Relaxed structures: InAlP2

A uniaxial stress strained InAlP2 along [11-20]. Positive strain is tensile. Indices refer to the conventional cell of the ordered crystal (R3m). On the cubic axes of the simpler crystal in which Al and In aren't told apart, [11-20] is of the type <110>. The atoms and the rest of the lattice relaxed, so that the only stress is the imposed one.

InAlP2 (R3m), relaxed in r2SCAN+rVV10:
{"group": "R3m", "cell": {"a": 4.01, "c": 39.422}, "sites": [["Al", "3a", 0, 0, 0.2476], ["Al", "3a", 0, 0, 0.5024], ["In", "3a", 0, 0, 0.7527], ["In", "3a", 0, 0, 0.9979], ["P", "3a", 0, 0, 0.0621], ["P", "3a", 0, 0, 0.3073], ["P", "3a", 0, 0, 0.5626], ["P", "3a", 0, 0, 0.8175]]}

InAlP2 (R3m), -2.4% uniaxial strain along [11-20], relaxed in r2SCAN:
{"group": "Cm", "cell": {"a": 7.021, "b": 3.925, "c": 13.412, "beta": 99.46}, "sites": [["Al", "2a", 0.0029, 0.5, 0.5077], ["Al", "2a", 0.2483, 0, 0.7431], ["In", "2a", 0.0003, 0, 0.9941], ["In", "2a", 0.2548, 0.5, 0.2589], ["P", "2a", 0.0606, 0, 0.1857], ["P", "2a", 0.0612, 0.5, 0.6872], ["P", "2a", 0.306, 0, 0.9211], ["P", "2a", 0.3159, 0.5, 0.4522]]}

InAlP2 (R3m), -2.4% uniaxial strain along [11-20], relaxed in LDA:
{"group": "Cm", "cell": {"a": 6.952, "b": 3.884, "c": 13.254, "beta": 99.46}, "sites": [["Al", "2a", 0.0028, 0.5, 0.5071], ["Al", "2a", 0.2486, 0, 0.7431], ["In", "2a", 0.0005, 0, 0.9945], ["In", "2a", 0.2546, 0.5, 0.2586], ["P", "2a", 0.0605, 0, 0.1858], ["P", "2a", 0.0612, 0.5, 0.6874], ["P", "2a", 0.3063, 0, 0.9218], ["P", "2a", 0.3155, 0.5, 0.4517]]}

InAlP2 (R3m), -2.4% uniaxial strain along [11-20], relaxed in r2SCAN+rVV10:
{"group": "Cm", "cell": {"a": 7.003, "b": 3.914, "c": 13.378, "beta": 99.44}, "sites": [["Al", "2a", 0.0029, 0.5, 0.5075], ["Al", "2a", 0.2484, 0, 0.7431], ["In", "2a", 0.0004, 0, 0.9942], ["In", "2a", 0.2548, 0.5, 0.2589], ["P", "2a", 0.0605, 0, 0.1857], ["P", "2a", 0.0611, 0.5, 0.6872], ["P", "2a", 0.3061, 0, 0.9211], ["P", "2a", 0.3158, 0.5, 0.4521]]}

InAlP2 (R3m), -1.2% uniaxial strain along [11-20], relaxed in r2SCAN:
{"group": "Cm", "cell": {"a": 6.993, "b": 3.973, "c": 13.394, "beta": 99.72}, "sites": [["Al", "2a", 0.0026, 0.5, 0.5075], ["Al", "2a", 0.248, 0, 0.743], ["In", "2a", 0.2538, 0.5, 0.2585], ["In", "2a", 0.499, 0.5, 0.9938], ["P", "2a", 0.0614, 0, 0.186], ["P", "2a", 0.0619, 0.5, 0.6875], ["P", "2a", 0.3066, 0, 0.9214], ["P", "2a", 0.3167, 0.5, 0.4524]]}

InAlP2 (R3m), -1.2% uniaxial strain along [11-20], relaxed in LDA:
{"group": "Cm", "cell": {"a": 6.922, "b": 3.932, "c": 13.234, "beta": 99.73}, "sites": [["Al", "2a", 0.0025, 0.5, 0.5069], ["Al", "2a", 0.2481, 0, 0.743], ["In", "2a", 0.2537, 0.5, 0.2583], ["In", "2a", 0.4991, 0.5, 0.9941], ["P", "2a", 0.0614, 0, 0.1861], ["P", "2a", 0.0619, 0.5, 0.6876], ["P", "2a", 0.3068, 0, 0.9221], ["P", "2a", 0.3165, 0.5, 0.4519]]}

InAlP2 (R3m), -1.2% uniaxial strain along [11-20], relaxed in r2SCAN+rVV10:
{"group": "Cm", "cell": {"a": 6.975, "b": 3.962, "c": 13.361, "beta": 99.71}, "sites": [["Al", "2a", 0.0026, 0.5, 0.5074], ["Al", "2a", 0.248, 0, 0.7429], ["In", "2a", 0.2538, 0.5, 0.2586], ["In", "2a", 0.4991, 0.5, 0.9939], ["P", "2a", 0.0613, 0, 0.1859], ["P", "2a", 0.0619, 0.5, 0.6875], ["P", "2a", 0.3067, 0, 0.9214], ["P", "2a", 0.3166, 0.5, 0.4523]]}

InAlP2 (R3m), +1.2% uniaxial strain along [11-20], relaxed in r2SCAN:
{"group": "Cm", "cell": {"a": 6.936, "b": 4.069, "c": 13.36, "beta": 100.28}, "sites": [["Al", "2a", 0.2527, 0.5, 0.2573], ["Al", "2a", 0.4978, 0, 0.4929], ["In", "2a", 0.0034, 0, 0.0068], ["In", "2a", 0.2483, 0, 0.7422], ["P", "2a", 0.1817, 0, 0.5473], ["P", "2a", 0.1922, 0.5, 0.078], ["P", "2a", 0.4368, 0, 0.3121], ["P", "2a", 0.4372, 0.5, 0.8136]]}

InAlP2 (R3m), +1.2% uniaxial strain along [11-20], relaxed in LDA:
{"group": "Cm", "cell": {"a": 6.863, "b": 4.027, "c": 13.198, "beta": 100.31}, "sites": [["Al", "2a", 0.2529, 0.5, 0.2573], ["Al", "2a", 0.498, 0, 0.4935], ["In", "2a", 0.0033, 0, 0.0065], ["In", "2a", 0.2483, 0, 0.7424], ["P", "2a", 0.1817, 0, 0.5477], ["P", "2a", 0.1919, 0.5, 0.0773], ["P", "2a", 0.4367, 0, 0.3119], ["P", "2a", 0.4371, 0.5, 0.8134]]}

InAlP2 (R3m), +1.2% uniaxial strain along [11-20], relaxed in r2SCAN+rVV10:
{"group": "Cm", "cell": {"a": 6.916, "b": 4.058, "c": 13.326, "beta": 100.29}, "sites": [["Al", "2a", 0.0022, 0.5, 0.507], ["Al", "2a", 0.2472, 0, 0.7427], ["In", "2a", 0.2517, 0.5, 0.2579], ["In", "2a", 0.4966, 0.5, 0.9933], ["P", "2a", 0.0628, 0, 0.1864], ["P", "2a", 0.0633, 0.5, 0.6879], ["P", "2a", 0.3078, 0, 0.922], ["P", "2a", 0.3183, 0.5, 0.4527]]}

InAlP2 (R3m), +2.4% uniaxial strain along [11-20], relaxed in r2SCAN:
{"group": "Cm", "cell": {"a": 6.907, "b": 4.118, "c": 13.344, "beta": 100.58}, "sites": [["Al", "2a", 0.2531, 0.5, 0.2574], ["Al", "2a", 0.498, 0, 0.493], ["In", "2a", 0.0045, 0, 0.0071], ["In", "2a", 0.2493, 0, 0.7425], ["P", "2a", 0.181, 0, 0.5471], ["P", "2a", 0.1916, 0.5, 0.0777], ["P", "2a", 0.4361, 0, 0.3119], ["P", "2a", 0.4365, 0.5, 0.8133]]}

InAlP2 (R3m), +2.4% uniaxial strain along [11-20], relaxed in LDA:
{"group": "Cm", "cell": {"a": 6.832, "b": 4.075, "c": 13.18, "beta": 100.62}, "sites": [["Al", "2a", 0.2534, 0.5, 0.2575], ["Al", "2a", 0.4983, 0, 0.4937], ["In", "2a", 0.0045, 0, 0.0068], ["In", "2a", 0.2493, 0, 0.7428], ["P", "2a", 0.1809, 0, 0.5475], ["P", "2a", 0.1913, 0.5, 0.077], ["P", "2a", 0.436, 0, 0.3116], ["P", "2a", 0.4363, 0.5, 0.8132]]}

InAlP2 (R3m), +2.4% uniaxial strain along [11-20], relaxed in r2SCAN+rVV10:
{"group": "Cm", "cell": {"a": 6.886, "b": 4.106, "c": 13.309, "beta": 100.6}, "sites": [["Al", "2a", 0.2532, 0.5, 0.2574], ["Al", "2a", 0.498, 0, 0.4932], ["In", "2a", 0.0046, 0, 0.007], ["In", "2a", 0.2493, 0, 0.7425], ["P", "2a", 0.1809, 0, 0.5471], ["P", "2a", 0.1916, 0.5, 0.0776], ["P", "2a", 0.4361, 0, 0.3118], ["P", "2a", 0.4364, 0.5, 0.8133]]}

InAlP2 (R3m), +2.4% uniaxial strain along [11-20], other dimensions held, relaxed in r2SCAN:
{"group": "Cm", "cell": {"a": 6.965, "b": 4.118, "c": 13.377, "beta": 99.99}, "sites": [["Al", "2a", 0.0026, 0.5, 0.5071], ["Al", "2a", 0.2469, 0, 0.7428], ["In", "2a", 0.2508, 0.5, 0.2573], ["In", "2a", 0.4951, 0.5, 0.9929], ["P", "2a", 0.0635, 0, 0.1867], ["P", "2a", 0.0636, 0.5, 0.6881], ["P", "2a", 0.308, 0, 0.9224], ["P", "2a", 0.3193, 0.5, 0.4528]]}

InAlP2 (R3m), +2.4% uniaxial strain along [11-20], other dimensions held, relaxed in LDA:
{"group": "Cm", "cell": {"a": 6.893, "b": 4.075, "c": 13.216, "beta": 100.01}, "sites": [["Al", "2a", 0.0022, 0.5, 0.5064], ["Al", "2a", 0.2467, 0, 0.7428], ["In", "2a", 0.2507, 0.5, 0.2571], ["In", "2a", 0.4953, 0.5, 0.9932], ["P", "2a", 0.0636, 0, 0.1868], ["P", "2a", 0.0638, 0.5, 0.6883], ["P", "2a", 0.3084, 0, 0.9232], ["P", "2a", 0.3193, 0.5, 0.4523]]}

InAlP2 (R3m), +2.4% uniaxial strain along [11-20], other dimensions held, relaxed in r2SCAN+rVV10:
{"group": "Cm", "cell": {"a": 6.946, "b": 4.106, "c": 13.343, "beta": 99.99}, "sites": [["Al", "2a", 0.0026, 0.5, 0.5069], ["Al", "2a", 0.2469, 0, 0.7428], ["In", "2a", 0.2509, 0.5, 0.2574], ["In", "2a", 0.495, 0.5, 0.993], ["P", "2a", 0.0636, 0, 0.1866], ["P", "2a", 0.0637, 0.5, 0.6881], ["P", "2a", 0.3079, 0, 0.9225], ["P", "2a", 0.3195, 0.5, 0.4527]]}
